Relaxed structures from a DFT study of interstitial B in AlP (F-43m)

They can include metastable forms and reference structures, such as a clean host or a free molecule. Learned potentials proposed many of the starting structures, and made any amorphous part.

A periodic cell (Al27BP27, charge +1), relaxed in DD-RSH-CAM:
55
Lattice="-8.2175 0 8.2175 0 8.2175 8.2175 -8.2175 8.2175 0" pbc="T T T"
Al -2.762 5.474 2.732
Al -0.121 2.888 2.88
Al -5.356 8.119 2.862
P -4.126 4.102 4.095
P -6.878 6.846 4.1
P -9.607 9.562 4.099
Al -2.76 2.726 5.463
Al -5.485 5.474 5.462
Al -0.039 5.481 5.487
Al -8.219 8.225 5.49
Al -2.724 8.187 5.495
Al -5.48 10.957 5.503
P -6.874 4.12 6.834
P -4.124 6.841 6.837
P -9.595 6.855 6.844
P -12.341 9.559 6.831
P -6.852 9.589 6.849
P -9.605 12.307 6.832
Al -5.336 2.889 8.104
Al -0.144 8.012 8.071
Al -8.219 5.499 8.219
Al -2.731 5.482 8.184
Al -10.948 8.225 8.22
Al -5.487 8.208 8.21
Al -2.755 10.932 8.215
Al -8.229 10.95 8.208
Al -5.498 13.667 8.206
B -15.384 9.158 9.253
P -9.607 4.121 9.561
P -12.34 6.844 9.555
P -6.851 6.851 9.587
P -9.588 9.59 9.586
P -4.127 9.583 9.577
P -6.86 12.315 9.577
P -12.264 12.387 9.591
P -9.634 15.017 9.597
P -14.451 10.255 10.207
Al -2.766 8.207 10.931
Al -5.492 10.947 10.945
Al -8.227 13.67 10.941
Al -5.481 5.495 10.957
Al -8.228 8.208 10.95
Al -10.934 10.957 10.959
P -9.602 6.839 12.31
P -6.86 9.583 12.31
P -9.585 12.328 12.337
P -12.324 15.066 12.326
P -12.268 9.593 12.388
P -15.069 12.384 12.388
Al -5.504 8.204 13.666
Al -8.22 10.935 13.681
Al -10.958 13.695 13.696
P -9.605 9.59 15.046
P -15.057 15.014 15.014
P -12.316 12.326 15.068

A periodic cell (Al27BP27, net moment 1 μB), relaxed in DD-RSH-CAM:
55
Lattice="-8.2175 0 8.2175 0 8.2175 8.2175 -8.2175 8.2175 0" pbc="T T T"
Al -0.05 0.029 0.047
B -2.081 1.561 2.055
Al -5.502 2.799 2.82
P -9.774 9.659 4.037
P -4.106 4.211 4.1
P -6.857 6.889 4.063
Al -8.226 8.276 5.383
Al -5.531 0.008 5.53
Al -8.214 2.782 5.503
Al -2.823 2.806 5.501
Al -5.481 5.555 5.477
Al -10.972 5.438 5.553
P -6.851 4.197 6.844
P -4.065 6.886 6.848
P -9.604 6.955 6.769
P -6.827 9.619 6.825
P -9.57 12.329 6.813
P -12.366 9.626 6.857
Al -5.508 2.786 8.212
Al -13.662 5.485 8.198
Al -8.149 5.695 8.151
Al -10.963 8.271 8.207
Al -5.386 8.269 8.221
Al -8.211 10.967 8.208
Al -10.969 13.639 8.186
Al -10.714 2.751 8.41
P -9.53 4.44 9.537
P -12.355 6.923 9.568
P -6.776 6.96 9.601
P -15.083 9.629 9.557
P -9.59 9.625 9.587
P -12.351 12.346 9.598
P -6.815 12.325 9.568
P -9.558 14.933 9.554
P -4.051 9.635 9.775
Al -8.408 2.754 10.723
Al -13.706 8.292 10.939
Al -5.55 5.445 10.97
Al -10.961 5.62 10.96
Al -8.213 8.269 10.963
Al -10.965 10.983 10.964
Al -8.188 13.64 10.965
Al -10.979 16.095 10.977
P -12.341 9.637 12.337
P -15.162 12.266 12.26
P -9.598 12.347 12.349
P -9.572 6.92 12.355
P -6.858 9.623 12.362
P -12.411 14.99 12.415
Al -8.195 5.486 13.662
Al -10.942 8.292 13.701
Al -13.692 11.04 13.695
P -9.559 9.626 15.076
P -15.102 15.066 15.104
P -12.258 12.258 15.174

A periodic cell (Al27BP27, charge -1, net moment 2 μB), relaxed in DD-RSH-CAM:
55
Lattice="-8.2175 0 8.2175 0 8.2175 8.2175 -8.2175 8.2175 0" pbc="T T T"
Al -2.732 2.745 0.017
Al -5.499 5.494 0.019
Al -8.219 8.252 0.107
Al -5.591 8.252 2.733
Al -5.489 2.745 2.762
Al -10.984 8.209 2.777
Al -8.247 10.852 2.766
P -4.11 4.134 4.107
P -6.887 6.844 4.134
P -9.616 9.567 4.139
Al -2.672 2.78 5.415
Al -8.217 2.737 5.506
Al -5.483 5.517 5.457
Al -13.723 8.229 5.549
Al -8.255 8.205 5.505
P -12.192 9.624 6.716
P -6.869 4.191 6.821
P -6.864 9.599 6.846
P -9.629 6.846 6.885
P -4.12 6.87 6.855
P -9.586 12.352 6.852
Al -5.232 2.979 7.971
Al -8.243 5.488 8.249
Al -2.719 5.521 8.222
Al -11.016 8.231 8.244
Al -5.489 8.239 8.226
Al -8.236 10.96 8.223
P -14.212 9.207 8.711
P -9.571 4.089 9.616
P -12.343 6.833 9.639
P -6.852 6.862 9.596
P -9.607 9.596 9.599
P -4.117 9.599 9.607
P -6.868 12.323 9.604
P -12.297 12.408 9.606
P -9.614 15.064 9.628
B -15.484 9.361 10.01
Al -10.949 5.472 10.943
Al -5.506 5.486 10.985
Al -8.23 8.223 10.971
Al -10.988 10.952 10.96
Al -8.241 13.685 10.981
P -9.595 6.854 12.336
P -12.362 9.583 12.314
P -6.857 9.59 12.35
P -15.098 12.304 12.306
P -9.608 12.31 12.346
P -12.365 15.069 12.367
Al -10.962 8.235 13.699
Al -13.709 10.969 13.688
Al -16.422 13.684 13.689
Al -10.98 13.685 13.716
P -9.577 9.586 15.095
P -12.35 12.324 15.093
P -15.125 15.048 15.086

A periodic cell (Al27BP27, charge -2, net moment 1 μB), relaxed in DD-RSH-CAM:
55
Lattice="-8.2175 0 8.2175 0 8.2175 8.2175 -8.2175 8.2175 0" pbc="T T T"
Al -2.78 5.5 2.726
Al -0.269 3.015 3.072
P -4.144 4.115 4.091
P -6.839 6.87 4.058
P -9.682 9.535 4.128
Al -8.238 8.181 5.445
Al -2.755 2.746 5.46
Al -5.5 5.495 5.473
Al -0.112 5.698 5.687
P -12.278 9.529 6.729
P -6.814 4.072 6.844
P -9.608 6.768 6.793
P -4.083 6.842 6.837
P -6.861 9.56 6.778
P -9.614 12.338 6.861
Al -8.226 5.421 8.193
Al -10.953 8.169 8.152
Al -5.51 8.168 8.18
Al -13.674 10.785 8.161
Al -8.209 10.935 8.166
Al -2.788 10.944 8.162
Al -10.917 13.711 8.245
Al -16.207 8.363 8.399
B -14.747 9.458 9.357
P -12.325 6.819 9.53
P -9.558 9.531 9.531
P -12.266 12.269 9.482
P -9.67 4.12 9.573
P -6.844 6.758 9.57
P -4.141 9.557 9.553
P -6.85 12.321 9.55
P -9.538 15.123 9.575
Al -13.738 8.251 10.825
P -14.595 10.679 10.763
Al -2.803 8.143 10.938
Al -8.201 8.159 10.931
Al -10.941 10.899 10.9
Al -5.499 10.931 10.931
Al -13.835 13.351 10.878
Al -8.223 13.696 10.937
P -12.412 14.909 12.203
P -9.626 6.878 12.328
P -12.238 9.5 12.303
P -6.85 9.551 12.312
P -9.575 12.283 12.285
P -15.258 12.608 12.609
Al -13.844 10.871 13.401
Al -11.01 13.627 13.635
Al -13.667 16.346 13.626
Al -10.903 8.252 13.74
Al -8.213 10.936 13.703
P -12.412 12.229 14.943
P -9.515 9.577 15.148
P -15.042 15.164 15.149
Al -13.677 13.654 16.36

A periodic cell (Al27BP27, charge -3), relaxed in DD-RSH-CAM:
55
Lattice="-8.2175 0 8.2175 0 8.2175 8.2175 -8.2175 8.2175 0" pbc="T T T"
Al -8.212 5.496 2.721
Al -2.754 5.477 2.731
Al -0.342 3.177 3.172
P -6.783 6.875 4.031
P -4.136 4.101 4.093
P -9.673 9.556 4.114
Al -8.223 8.169 5.406
Al -8.206 2.713 5.498
Al -2.747 2.736 5.469
Al -5.506 5.478 5.479
Al -0.151 5.784 5.787
P -12.265 9.506 6.728
P -6.858 9.563 6.733
P -9.581 6.743 6.761
P -4.084 6.838 6.839
P -6.78 4.031 6.87
P -9.636 12.35 6.888
Al -10.93 8.132 8.134
Al -8.196 10.933 8.142
Al -8.215 5.395 8.19
Al -5.527 8.165 8.166
Al -13.617 10.726 8.223
Al -10.919 13.73 8.278
Al -16.165 8.487 8.486
P -9.692 4.112 9.549
P -12.267 6.734 9.497
B -14.662 9.474 9.463
P -9.537 9.512 9.51
P -4.143 9.544 9.544
P -12.245 12.277 9.499
P -6.847 12.324 9.541
P -6.845 6.74 9.572
P -9.524 15.159 9.584
Al -13.627 8.224 10.726
P -14.737 10.789 10.785
Al -8.199 8.142 10.934
Al -10.921 10.882 10.884
Al -5.495 10.926 10.921
Al -13.94 13.219 10.869
Al -11.035 16.35 10.962
P -12.457 14.87 12.178
P -9.635 6.887 12.347
P -12.221 9.478 12.268
P -6.843 9.543 12.31
P -9.558 12.275 12.277
P -15.323 12.7 12.734
Al -13.921 10.85 13.222
Al -11.02 13.622 13.607
Al -13.667 16.323 13.63
Al -10.92 8.267 13.734
P -12.442 12.204 14.864
P -9.527 9.58 15.155
P -15.046 15.235 15.223
Al -11.04 10.956 16.346
Al -13.67 13.634 16.315

A periodic cell (Al27BP27, charge -1), relaxed in DD-RSH-CAM:
55
Lattice="-8.2175 0 8.2175 0 8.2175 8.2175 -8.2175 8.2175 0" pbc="T T T"
Al -0.11 2.669 2.679
Al -8.213 5.494 2.75
Al -2.738 5.484 2.764
P -4.101 4.096 4.119
P -6.825 6.843 4.119
P -9.614 9.53 4.135
Al -5.455 5.485 5.482
Al -8.208 8.168 5.498
Al -10.943 10.95 5.492
Al -5.491 10.931 5.468
Al -8.247 13.767 5.599
P -6.849 4.101 6.801
P -12.3 9.532 6.823
P -9.58 6.791 6.856
P -4.078 6.855 6.855
P -6.84 9.553 6.861
P -9.558 12.311 6.878
Al -5.538 2.667 8.117
Al -8.195 5.418 8.239
Al -13.686 5.494 8.22
Al -10.937 8.169 8.227
Al -5.47 8.188 8.232
Al -8.192 10.929 8.241
Al -10.835 13.766 8.192
Al -16.261 8.469 8.392
P -12.188 12.325 9.482
P -9.637 4.104 9.583
P -12.316 6.84 9.609
P -6.849 6.821 9.588
P -9.572 9.553 9.594
P -4.101 9.574 9.592
P -6.837 12.334 9.597
P -9.493 15.157 9.584
B -14.98 9.621 9.673
P -14.235 11.191 10.43
Al -13.792 8.262 10.858
Al -10.963 10.931 10.944
Al -13.767 13.547 10.885
Al -8.203 8.19 10.966
Al -5.476 10.94 10.96
Al -10.977 16.379 10.965
P -12.337 9.543 12.313
P -6.843 9.573 12.336
P -9.596 12.322 12.304
P -12.38 14.985 12.271
P -9.582 6.856 12.356
P -15.172 12.327 12.466
Al -10.955 8.24 13.697
Al -8.244 10.948 13.682
Al -10.976 13.676 13.676
Al -13.686 16.38 13.677
P -9.563 9.584 15.092
P -12.35 12.322 15.054
P -15.069 15.156 15.156
Al -10.973 10.948 16.407

A periodic cell (Al27BP27, charge +1), relaxed in HSE06:
55
Lattice="-8.2175 0 8.2175 0 8.2175 8.2175 -8.2175 8.2175 0" pbc="T T T"
Al -5.477 5.486 0.009
Al -2.598 0.149 2.617
Al -5.477 2.76 2.737
Al -8.205 5.485 2.737
Al -2.745 5.469 2.728
Al -5.488 8.211 2.728
P -4.109 4.111 4.106
P -6.848 6.85 4.105
P -9.525 9.645 4.105
P -11.706 7.516 4.724
Al -2.739 2.756 5.476
Al -5.486 5.469 5.47
Al -0.03 5.465 5.452
Al -8.193 8.218 5.477
Al -2.751 8.208 5.464
Al -5.49 10.928 5.459
Al -5.592 0.15 5.621
Al -10.835 5.378 5.6
P -6.859 4.102 6.832
P -4.119 6.843 6.83
P -9.526 6.853 6.905
P -12.323 9.648 6.91
P -6.845 9.587 6.858
P -9.587 12.327 6.851
Al -5.513 2.743 8.226
Al -8.201 5.448 8.233
Al -2.765 5.468 8.191
Al -10.954 8.218 8.24
Al -5.481 8.193 8.202
Al -0.015 8.205 8.196
Al -8.218 10.956 8.216
P -12.317 12.277 9.54
P -9.604 4.1 9.572
P -6.867 6.85 9.569
P -12.327 6.85 9.586
P -15.081 9.568 9.57
P -9.576 9.589 9.589
P -4.135 9.599 9.568
P -6.852 12.333 9.579
P -9.596 15.041 9.567
Al -5.624 5.274 10.814
Al -8.209 2.743 10.917
Al -10.973 10.931 10.947
Al -8.232 8.196 10.954
B -12.659 14.638 12.008
P -9.603 6.843 12.314
P -12.336 9.576 12.314
P -6.861 9.598 12.3
P -15.117 12.275 12.334
P -9.595 12.324 12.296
Al -8.234 10.953 13.689
P -9.601 9.58 15.048
P -12.359 12.322 15.052
P -15.082 15.038 15.051
Al -10.964 10.952 16.413

A periodic cell (Al27BP27, charge +1), relaxed in DD-RSH-CAM:
55
Lattice="-8.2175 0 8.2175 0 8.2175 8.2175 -8.2175 8.2175 0" pbc="T T T"
Al -5.476 5.486 0.008
Al -2.599 0.149 2.618
Al -5.477 2.76 2.737
Al -8.206 5.485 2.737
Al -2.745 5.468 2.728
Al -5.488 8.211 2.728
P -4.109 4.111 4.106
P -6.847 6.85 4.105
P -9.525 9.645 4.105
P -11.706 7.516 4.724
Al -2.739 2.756 5.475
Al -5.486 5.468 5.47
Al -0.03 5.465 5.452
Al -8.193 8.218 5.477
Al -2.751 8.208 5.464
Al -5.49 10.928 5.458
Al -5.591 0.15 5.621
Al -10.834 5.379 5.601
P -6.859 4.102 6.833
P -4.119 6.844 6.83
P -9.525 6.854 6.906
P -12.322 9.648 6.91
P -6.845 9.587 6.858
P -9.587 12.327 6.85
Al -5.512 2.743 8.226
Al -8.201 5.448 8.233
Al -2.765 5.468 8.191
Al -10.954 8.217 8.24
Al -5.481 8.193 8.202
Al -0.015 8.205 8.196
Al -8.218 10.956 8.216
P -12.317 12.277 9.54
P -9.604 4.1 9.572
P -12.327 6.851 9.586
P -6.867 6.851 9.569
P -15.081 9.568 9.57
P -9.576 9.589 9.589
P -4.135 9.599 9.567
P -6.852 12.334 9.579
P -9.596 15.041 9.567
Al -5.625 5.273 10.813
Al -8.209 2.742 10.918
Al -10.973 10.93 10.947
Al -8.232 8.196 10.954
B -12.66 14.637 12.007
P -9.603 6.843 12.314
P -12.336 9.576 12.314
P -6.862 9.599 12.3
P -15.117 12.275 12.335
P -9.596 12.325 12.296
Al -8.234 10.953 13.689
P -9.601 9.58 15.049
P -12.359 12.322 15.052
P -15.082 15.038 15.051
Al -10.964 10.952 16.412

A periodic cell (Al27BP27, charge +2, atomic moments summing to 0.4 μB), relaxed in r2SCAN:
55
Lattice="-8.2175 0 8.2175 0 8.2175 8.2175 -8.2175 8.2175 0" pbc="T T T"
Al -2.74 5.442 2.78
Al -8.258 10.947 2.781
Al -5.495 8.195 2.909
P -4.13 4.119 4.098
P -9.576 9.555 4.099
P -6.873 6.814 4.151
Al -5.403 0.07 5.435
Al -2.683 2.784 5.429
Al -8.209 2.747 5.467
Al -10.945 5.481 5.469
Al -5.479 5.466 5.508
Al -8.217 8.207 5.508
Al -2.753 8.205 5.495
Al -5.486 10.935 5.494
Al -8.256 13.658 5.481
P -12.263 9.653 6.787
P -6.859 4.103 6.854
P -9.586 6.836 6.855
P -4.111 6.843 6.853
P -6.842 9.574 6.856
P -9.572 12.338 6.874
Al -10.907 8.29 8.143
Al -5.41 2.779 8.153
Al -8.205 5.486 8.22
Al -2.767 5.467 8.224
Al -5.481 8.201 8.226
Al -0.17 8.193 8.241
Al -8.213 10.927 8.216
Al -2.751 10.935 8.227
Al -5.485 13.523 8.229
B -14.28 7.666 8.797
P -12.462 6.982 9.434
P -14.945 9.464 9.472
P -9.59 4.107 9.575
P -6.852 6.845 9.594
P -9.584 9.589 9.594
P -4.111 9.576 9.586
P -12.331 12.321 9.601
P -6.868 12.288 9.611
P -9.625 15.027 9.62
Al -5.478 5.485 10.948
Al -8.201 8.224 10.945
Al -2.766 8.204 10.96
Al -5.473 10.927 10.957
Al -10.942 10.964 10.951
Al -8.215 13.683 10.962
P -9.586 6.871 12.327
P -12.306 9.602 12.339
P -6.852 9.59 12.328
P -15.051 12.323 12.33
P -9.588 12.324 12.329
P -12.332 15.054 12.33
P -9.596 9.601 15.048
P -12.304 12.305 15.045
P -14.915 15.191 15.203

A periodic cell (Al27BP27, atomic moments summing to 0.4 μB), relaxed in r2SCAN:
55
Lattice="-8.2175 0 8.2175 0 8.2175 8.2175 -8.2175 8.2175 0" pbc="T T T"
Al -8.178 5.52 2.716
Al -2.836 5.492 2.668
Al -8.219 10.87 2.699
Al -5.459 8.239 3.064
P -4.157 4.125 4.054
P -9.594 9.552 4.075
P -6.887 6.826 4.238
Al -2.742 2.753 5.395
Al -5.474 5.45 5.524
Al -8.246 8.226 5.53
P -12.338 9.596 6.735
P -4.093 6.858 6.839
P -6.839 9.612 6.83
P -9.59 12.334 6.768
P -6.849 4.078 6.864
P -9.605 6.845 6.862
Al -10.941 8.301 8.133
Al -8.227 5.463 8.208
Al -2.712 5.478 8.18
Al -5.475 8.226 8.195
Al -13.621 10.959 8.172
Al -8.216 10.985 8.17
Al -5.696 13.869 8.185
Al -8.021 16.189 8.208
B -14.385 7.548 9.397
P -6.852 6.85 9.55
P -12.403 7.016 9.472
P -9.587 9.632 9.539
P -4.1 9.604 9.545
P -6.871 12.349 9.547
P -9.609 4.094 9.569
P -14.906 9.523 9.554
P -12.289 12.333 9.552
P -9.577 15.051 9.562
Al -5.472 5.47 10.899
Al -8.233 8.227 10.892
Al -2.738 8.203 10.887
Al -10.91 11.003 10.943
Al -5.502 10.963 10.88
P -9.666 6.872 12.221
P -15.058 12.266 12.22
P -6.874 9.617 12.253
P -9.557 12.355 12.338
P -12.3 15.049 12.254
P -12.238 9.668 12.402
Al -8.285 5.413 13.488
Al -5.473 8.221 13.546
Al -10.887 8.228 13.744
Al -8.225 10.93 13.698
Al -13.681 11.022 13.724
Al -10.974 13.689 13.692
P -15.1 15.008 14.729
P -9.476 9.526 15.139
P -12.358 12.405 15.11
Al -10.948 10.948 16.364
